Relaxed structures: SrMgSi

In SrMgSi, one Sr atom in 16 was replaced by Sc or La. All runs used one cell of 48 atoms, in which the atoms and the lattice relaxed.

SrMgSi (Pnma), relaxed in HISS (our DFT code):
{"group": "Pnma", "cell": {"a": 7.8, "b": 4.572, "c": 8.479}, "sites": [["Mg", "4c", 0.1426, 0.25, 0.5642], ["Si", "4c", 0.2187, 0.75, 0.3911], ["Sr", "4c", 0.0142, 0.25, 0.1838]]}

SrMgSi (Pnma), relaxed in HSE06 (VASP):
{"group": "Pnma", "cell": {"a": 7.801, "b": 4.596, "c": 8.429}, "sites": [["Mg", "4c", 0.1451, 0.25, 0.5656], ["Si", "4c", 0.2173, 0.75, 0.3917], ["Sr", "4c", 0.0143, 0.25, 0.1852]]}

Sc substituting for Sr in SrMgSi (Pnma), 1 in 16, spin-polarized, relaxed in r2SCAN (our DFT code):
48
Lattice="-7.7392 0 -8.4962 7.7408 0 -8.4977 7.74 -9.129 -0.0008" pbc="T T T"
Si 2.175 -3.442 -16.089
Sr -0.132 -1.111 -15.465
Sr 3.749 -5.722 -14.302
Si 6.064 -7.988 -13.66
Mg 8.922 -7.988 -13.288
Mg 1.136 -3.386 -13.296
Mg 6.674 -5.746 -12.21
Mg -1.066 -1.101 -12.209
Si 9.568 -5.791 -11.794
Si 1.673 -5.692 -11.818
Si 1.828 -1.056 -11.793
Sr 3.984 -7.988 -11.182
Sc 11.805 -7.988 -11.246
Sr 3.986 -3.431 -11.181
Sr 7.87 -3.451 -10.072
Sr 0.13 -3.396 -10.071
Sr 7.886 -7.988 -10.046
Si 5.51 -1.06 -9.511
Si 5.575 -5.704 -9.398
Si -2.165 -1.142 -9.397
Mg 10.505 -5.81 -9.087
Mg 2.765 -1.037 -9.086
Mg 2.758 -5.702 -9.04
Mg -4.982 -1.145 -9.04
Mg 12.615 -7.988 -8.064
Mg 4.951 -7.988 -7.971
Mg -2.792 -3.453 -7.979
Mg 4.948 -3.393 -7.979
Si 2.176 -7.988 -7.591
Si 2.174 -3.405 -7.592
Si 9.861 -7.988 -7.51
Sr -0.132 -5.736 -6.968
Sr 7.626 -5.694 -6.888
Sr -0.114 -1.153 -6.888
Sr 3.778 -5.7 -5.817
Sr -3.962 -1.147 -5.816
Sr 3.748 -1.125 -5.805
Si -1.665 -3.457 -5.153
Si 6.075 -3.39 -5.154
Si 5.885 -7.988 -4.962
Mg 1.135 -3.46 -4.799
Mg 8.827 -7.988 -4.742
Mg 6.594 -5.694 -3.657
Mg -1.146 -1.152 -3.656
Si 1.673 -1.155 -3.321
Sr 3.985 -3.415 -2.684
Sr 7.83 -7.988 -1.579
Si 5.509 -5.787 -1.014

Sc substituting for Sr in SrMgSi (Pnma), 1 in 16, spin-polarized, relaxed in PBEsol (our DFT code):
48
Lattice="-7.646 0 -8.4021 7.6553 0 -8.4108 7.6506 -9.0695 -0.0043" pbc="T T T"
Si 2.143 -3.418 -15.914
Sr -0.119 -1.106 -15.298
Sr 3.707 -5.677 -14.146
Si 5.986 -7.936 -13.546
Mg 8.854 -7.936 -13.167
Mg 1.147 -3.358 -13.165
Mg 6.587 -5.705 -12.078
Mg -1.064 -1.098 -12.073
Si 9.479 -5.754 -11.663
Si 1.666 -5.654 -11.688
Si 1.828 -1.048 -11.658
Sr 3.949 -7.936 -11.061
Sc 11.689 -7.936 -11.109
Sr 3.946 -3.406 -11.054
Sr 7.797 -7.936 -9.951
Sr 0.132 -3.378 -9.973
Sr 7.782 -3.424 -9.978
Si 5.451 -1.038 -9.42
Si 5.528 -5.668 -9.316
Si -2.123 -1.134 -9.312
Mg 10.362 -5.758 -8.986
Mg 2.712 -5.668 -8.96
Mg -4.938 -1.134 -8.955
Mg 2.711 -1.044 -8.982
Mg 4.93 -7.936 -7.86
Mg 12.518 -7.936 -7.921
Mg -2.728 -3.434 -7.876
Mg 4.922 -3.368 -7.88
Si 2.15 -7.936 -7.504
Si 2.138 -3.384 -7.507
Si 9.745 -7.936 -7.42
Sr -0.124 -5.696 -6.892
Sr 7.536 -5.651 -6.818
Sr -0.114 -1.151 -6.814
Sr 3.729 -5.664 -5.762
Sr -3.921 -1.139 -5.758
Sr 3.702 -1.125 -5.739
Si -1.658 -3.431 -5.115
Si 5.993 -3.371 -5.12
Si 5.797 -7.936 -4.933
Mg 1.143 -3.444 -4.758
Mg 8.74 -7.936 -4.716
Mg 6.494 -5.66 -3.626
Mg -1.156 -1.142 -3.621
Si 1.661 -1.148 -3.281
Sr 3.942 -3.396 -2.648
Sr 7.744 -7.936 -1.578
Si 5.446 -5.764 -1.013

Sc substituting for Sr in SrMgSi (Pnma), 1 in 16, spin-polarized, relaxed in r2SCAN+rVV10 (our DFT code):
48
Lattice="-7.7157 0 -8.451 7.7207 0 -8.4557 7.7182 -9.1153 -0.0024" pbc="T T T"
Si 2.171 -3.437 -16.008
Sr -0.125 -1.11 -15.385
Sr 3.743 -5.712 -14.228
Si 6.046 -7.976 -13.596
Mg 8.905 -7.976 -13.231
Mg 1.141 -3.38 -13.234
Mg 6.652 -5.737 -12.144
Mg -1.066 -1.1 -12.141
Si 1.671 -5.683 -11.758
Si 9.543 -5.782 -11.737
Si 1.825 -1.054 -11.735
Sc 11.772 -7.976 -11.187
Sr 3.973 -7.976 -11.122
Sr 3.974 -3.425 -11.12
Sr 7.863 -7.976 -9.999
Sr 0.128 -3.391 -10.024
Sr 7.846 -3.445 -10.026
Si 5.496 -1.056 -9.461
Si 5.562 -5.696 -9.352
Si -2.156 -1.14 -9.349
Mg 10.472 -5.8 -9.043
Mg 2.747 -5.694 -9.002
Mg -4.972 -1.143 -9
Mg 2.753 -1.037 -9.041
Mg 12.591 -7.976 -8.007
Mg 4.949 -7.976 -7.919
Mg -2.774 -3.449 -7.928
Mg 4.944 -3.388 -7.931
Si 2.172 -7.976 -7.554
Si 2.169 -3.4 -7.555
Si 9.834 -7.976 -7.472
Sr -0.127 -5.726 -6.931
Sr 7.609 -5.685 -6.853
Sr -0.11 -1.152 -6.85
Sr 3.77 -5.69 -5.792
Sr -3.948 -1.146 -5.79
Sr 3.741 -1.125 -5.775
Si -1.661 -3.451 -5.127
Si 6.057 -3.385 -5.13
Si 5.869 -7.976 -4.945
Mg 1.138 -3.456 -4.781
Mg 8.808 -7.976 -4.727
Mg 6.571 -5.686 -3.638
Mg -1.148 -1.15 -3.636
Si 1.668 -1.153 -3.305
Sr 3.971 -3.412 -2.667
Sr 7.807 -7.976 -1.575
Si 5.494 -5.781 -1.007

Sc substituting for Sr in SrMgSi (Pnma), 1 in 16, spin-polarized, relaxed in HISS (our DFT code):
48
Lattice="-7.719 0 -8.4854 7.7168 0 -8.4836 7.7179 -9.0943 0.0009" pbc="T T T"
Si 2.162 -3.424 -16.053
Sr -0.137 -1.108 -15.447
Sr 3.736 -5.7 -14.277
Si 6.04 -7.957 -13.653
Mg 8.882 -7.957 -13.273
Mg 1.135 -3.373 -13.276
Mg 6.65 -5.73 -12.19
Mg -1.067 -1.09 -12.191
Si 9.556 -5.783 -11.764
Si 1.672 -5.669 -11.79
Si 1.839 -1.038 -11.765
Sr 3.969 -7.957 -11.16
Sc 11.728 -7.957 -11.243
Sr 3.978 -3.415 -11.168
Sr 0.128 -3.386 -10.055
Sr 7.846 -3.434 -10.055
Sr 7.863 -7.957 -10.018
Si 5.495 -1.057 -9.499
Si 5.566 -5.681 -9.39
Si -2.152 -1.14 -9.391
Mg 10.472 -5.778 -9.058
Mg 2.754 -1.043 -9.059
Mg 2.749 -5.679 -9.029
Mg -4.969 -1.142 -9.03
Mg 4.94 -7.957 -7.952
Mg 12.584 -7.957 -8.045
Mg -2.789 -3.441 -7.97
Mg 4.929 -3.379 -7.969
Si 2.16 -7.957 -7.581
Si 2.163 -3.397 -7.568
Si 9.823 -7.957 -7.494
Sr -0.136 -5.713 -6.963
Sr 7.598 -5.673 -6.877
Sr -0.12 -1.148 -6.878
Sr 3.765 -5.676 -5.81
Sr -3.953 -1.145 -5.811
Sr 3.737 -1.12 -5.792
Si -1.664 -3.449 -5.15
Si 6.053 -3.371 -5.149
Si 5.869 -7.957 -4.984
Mg 1.136 -3.447 -4.791
Mg 8.797 -7.957 -4.729
Mg 6.576 -5.677 -3.656
Mg -1.142 -1.144 -3.657
Si 1.673 -1.151 -3.306
Sr 3.979 -3.406 -2.683
Sr 7.806 -7.957 -1.569
Si 5.496 -5.764 -1.015

Sc substituting for Sr in SrMgSi (Pnma), 1 in 16, spin-polarized, relaxed in HSE06 (VASP):
48
Lattice="-7.7154 0 -8.4565 7.7218 0 -8.4625 7.7186 -9.1191 -0.003" pbc="T T T"
Si 2.173 -3.437 -16.014
Sr -0.126 -1.112 -15.396
Sr 3.738 -5.71 -14.236
Si 6.043 -7.979 -13.62
Mg 8.912 -7.979 -13.244
Mg 1.15 -3.38 -13.244
Mg 6.647 -5.743 -12.156
Mg -1.072 -1.097 -12.153
Si 1.671 -5.685 -11.762
Si 9.554 -5.792 -11.739
Si 1.836 -1.047 -11.736
Sc 11.783 -7.979 -11.188
Sr 3.977 -7.979 -11.126
Sr 3.979 -3.425 -11.13
Sr 7.871 -7.979 -10.007
Sr 0.133 -3.392 -10.035
Sr 7.851 -3.447 -10.038
Si 5.488 -1.044 -9.479
Si 5.564 -5.698 -9.366
Si -2.155 -1.142 -9.363
Mg 10.464 -5.797 -9.043
Mg 2.742 -5.694 -9.009
Mg -4.977 -1.145 -9.006
Mg 2.745 -1.042 -9.04
Mg 12.607 -7.979 -7.992
Mg 4.958 -7.979 -7.921
Mg -2.771 -3.453 -7.937
Mg 4.948 -3.387 -7.94
Si 2.174 -7.979 -7.555
Si 2.17 -3.402 -7.555
Si 9.836 -7.979 -7.473
Sr -0.129 -5.727 -6.936
Sr 7.604 -5.686 -6.858
Sr -0.115 -1.154 -6.855
Sr 3.766 -5.692 -5.797
Sr -3.953 -1.147 -5.794
Sr 3.735 -1.129 -5.777
Si -1.661 -3.456 -5.137
Si 6.058 -3.383 -5.14
Si 5.864 -7.979 -4.958
Mg 1.146 -3.46 -4.784
Mg 8.816 -7.979 -4.73
Mg 6.567 -5.69 -3.647
Mg -1.152 -1.149 -3.644
Si 1.668 -1.155 -3.303
Sr 3.976 -3.414 -2.67
Sr 7.812 -7.979 -1.579
Si 5.485 -5.795 -1.02

La substituting for Sr in SrMgSi (Pnma), 1 in 16, relaxed in r2SCAN (our DFT code):
48
Lattice="-7.78 0 -8.5203 7.78 0 -8.5204 7.78 -9.1755 0" pbc="T T T"
Si 2.184 -3.445 -16.134
Sr -0.111 -1.145 -15.489
Sr 3.773 -5.727 -14.337
Si 6.092 -8.029 -13.706
Mg 8.919 -8.029 -13.342
Mg 1.114 -3.426 -13.327
Mg 6.687 -5.738 -12.248
Mg -1.093 -1.143 -12.248
Si 9.538 -5.77 -11.854
Si 1.694 -5.728 -11.866
Si 1.758 -1.111 -11.854
Sr 4.006 -8.029 -11.217
La 11.8 -8.029 -11.183
Sr 4.002 -3.439 -11.211
Sr 7.887 -8.029 -10.086
Sr 0.113 -3.432 -10.098
Sr 7.893 -3.45 -10.098
Si 5.56 -1.11 -9.47
Si 5.6 -5.733 -9.434
Si -2.18 -1.149 -9.434
Mg 2.778 -5.735 -9.076
Mg 10.539 -5.737 -9.052
Mg -5.002 -1.147 -9.076
Mg 2.759 -1.144 -9.052
Mg 4.989 -8.029 -7.991
Mg -2.784 -3.451 -7.983
Mg 4.996 -3.431 -7.983
Mg 12.775 -8.029 -7.944
Si 2.189 -8.029 -7.62
Si 9.963 -8.029 -7.591
Si 2.184 -3.437 -7.614
Sr -0.111 -5.736 -6.969
Sr 7.665 -5.73 -6.93
Sr -0.115 -1.152 -6.93
Sr 3.785 -5.729 -5.852
Sr -3.996 -1.153 -5.852
Sr 3.773 -1.154 -5.817
Si -1.693 -3.45 -5.177
Si 6.087 -3.431 -5.177
Si 6.008 -8.029 -5.09
Mg 8.886 -8.029 -4.791
Mg 1.114 -3.456 -4.806
Mg 6.656 -5.726 -3.701
Mg -1.124 -1.156 -3.701
Si 1.694 -1.154 -3.345
Sr 4.002 -3.443 -2.691
Sr 7.903 -8.029 -1.582
Si 5.56 -5.772 -0.949

La substituting for Sr in SrMgSi (Pnma), 1 in 16, relaxed in PBEsol (our DFT code):
48
Lattice="-7.6947 0 -8.426 7.6909 0 -8.4226 7.6928 -9.1144 0.0017" pbc="T T T"
Si 2.146 -3.422 -15.94
Sr -0.117 -1.135 -15.311
Sr 3.724 -5.69 -14.177
Si 6.012 -7.975 -13.559
Mg 8.842 -7.975 -13.201
Mg 1.118 -3.399 -13.186
Mg 6.59 -5.699 -12.095
Mg -1.103 -1.137 -12.096
Si 1.68 -5.689 -11.719
Si 9.444 -5.733 -11.705
Si 1.751 -1.103 -11.706
Sr 3.964 -7.975 -11.086
La 11.667 -7.975 -11.055
Sr 3.957 -3.416 -11.08
Sr 7.802 -7.975 -9.976
Sr 0.114 -3.411 -9.987
Sr 7.807 -3.425 -9.985
Si 5.5 -1.1 -9.376
Si 5.546 -5.695 -9.341
Si -2.147 -1.14 -9.342
Mg 2.726 -5.698 -8.985
Mg 10.397 -5.703 -8.958
Mg -4.967 -1.138 -8.986
Mg 2.705 -1.133 -8.96
Mg 4.959 -7.975 -7.883
Mg -2.73 -3.429 -7.882
Mg 4.963 -3.407 -7.881
Mg 12.647 -7.975 -7.846
Si 2.159 -7.975 -7.522
Si 9.841 -7.975 -7.486
Si 2.148 -3.414 -7.515
Sr -0.115 -5.701 -6.887
Sr 7.575 -5.691 -6.845
Sr -0.118 -1.145 -6.847
Sr 3.737 -5.691 -5.789
Sr -3.956 -1.145 -5.79
Sr 3.726 -1.146 -5.752
Si -1.687 -3.427 -5.135
Si 6.006 -3.409 -5.133
Si 5.921 -7.975 -5.044
Mg 1.12 -3.436 -4.762
Mg 8.806 -7.975 -4.748
Mg 6.556 -5.688 -3.648
Mg -1.137 -1.148 -3.649
Si 1.682 -1.147 -3.295
Sr 3.959 -3.42 -2.655
Sr 7.815 -7.975 -1.568
Si 5.502 -5.736 -0.951

La substituting for Sr in SrMgSi (Pnma), 1 in 16, relaxed in r2SCAN+rVV10 (our DFT code):
48
Lattice="-7.7583 0 -8.4724 7.7579 0 -8.4721 7.7581 -9.1626 0.0001" pbc="T T T"
Si 2.177 -3.44 -16.043
Sr -0.108 -1.143 -15.399
Sr 3.764 -5.72 -14.259
Si 6.074 -8.017 -13.627
Mg 8.901 -8.017 -13.274
Mg 1.118 -3.42 -13.259
Mg 6.66 -5.73 -12.171
Mg -1.098 -1.142 -12.171
Si 9.51 -5.761 -11.787
Si 1.689 -5.72 -11.799
Si 1.752 -1.111 -11.787
Sr 3.992 -8.017 -11.15
La 11.763 -8.017 -11.116
Sr 3.988 -3.434 -11.145
Sr 7.862 -8.017 -10.032
Sr 0.11 -3.428 -10.044
Sr 7.868 -3.444 -10.043
Si 5.585 -5.725 -9.381
Si -2.173 -1.147 -9.381
Si 5.546 -1.109 -9.415
Mg 2.764 -5.727 -9.033
Mg 10.502 -5.728 -9.007
Mg -4.995 -1.145 -9.033
Mg 2.744 -1.144 -9.008
Mg 4.984 -8.017 -7.936
Mg 12.747 -8.017 -7.892
Mg -2.768 -3.446 -7.93
Mg 4.99 -3.426 -7.93
Si 2.183 -8.017 -7.577
Si 2.178 -3.432 -7.571
Si 9.934 -8.017 -7.548
Sr -0.108 -5.729 -6.927
Sr 7.646 -5.722 -6.888
Sr -0.112 -1.15 -6.889
Sr 3.776 -5.72 -5.822
Sr -3.983 -1.152 -5.822
Sr 3.764 -1.152 -5.786
Si 5.991 -8.017 -5.064
Si -1.689 -3.445 -5.148
Si 6.069 -3.427 -5.148
Mg 8.868 -8.017 -4.772
Mg 1.118 -3.452 -4.786
Mg 6.63 -5.718 -3.674
Mg -1.128 -1.154 -3.674
Si 1.689 -1.152 -3.327
Sr 3.988 -3.438 -2.673
Sr 7.877 -8.017 -1.575
Si 5.546 -5.763 -0.942

La substituting for Sr in SrMgSi (Pnma), 1 in 16, relaxed in HSE06 (VASP):
48
Lattice="-7.7587 0 -8.4893 7.7594 0 -8.4901 7.7591 -9.1623 -0.0004" pbc="T T T"
Si 2.178 -3.442 -16.071
Sr -0.112 -1.141 -15.43
Sr 3.76 -5.719 -14.286
Si 6.075 -8.017 -13.663
Mg 8.912 -8.017 -13.299
Mg 1.124 -3.419 -13.284
Mg 6.66 -5.731 -12.198
Mg -1.099 -1.14 -12.197
Si 9.517 -5.764 -11.802
Si 1.689 -5.718 -11.817
Si 1.758 -1.108 -11.801
Sr 3.999 -8.017 -11.172
Sr 3.993 -3.432 -11.168
La 11.782 -8.017 -11.148
Sr 7.869 -8.017 -10.053
Sr 0.117 -3.427 -10.066
Sr 7.876 -3.444 -10.066
Si 5.586 -5.725 -9.406
Si -2.173 -1.147 -9.406
Si 5.543 -1.104 -9.445
Mg 2.759 -5.726 -9.051
Mg -5 -1.146 -9.051
Mg 10.498 -5.735 -9.025
Mg 2.739 -1.137 -9.025
Mg 4.989 -8.017 -7.954
Mg -2.764 -3.449 -7.95
Mg 4.995 -3.423 -7.951
Mg 12.748 -8.017 -7.911
Si 2.186 -8.017 -7.588
Si 2.178 -3.43 -7.581
Si 9.934 -8.017 -7.548
Sr -0.113 -5.731 -6.94
Sr 7.643 -5.721 -6.902
Sr -0.116 -1.151 -6.902
Sr 3.771 -5.717 -5.838
Sr -3.988 -1.154 -5.837
Sr 3.76 -1.153 -5.796
Si -1.688 -3.447 -5.165
Si 6.072 -3.425 -5.166
Si 5.981 -8.017 -5.078
Mg 8.875 -8.017 -4.779
Mg 1.124 -3.453 -4.794
Mg 6.625 -5.717 -3.683
Mg -1.134 -1.154 -3.683
Si 1.688 -1.153 -3.327
Sr 3.993 -3.439 -2.678
Sr 7.885 -8.017 -1.58
Si 5.542 -5.768 -0.955
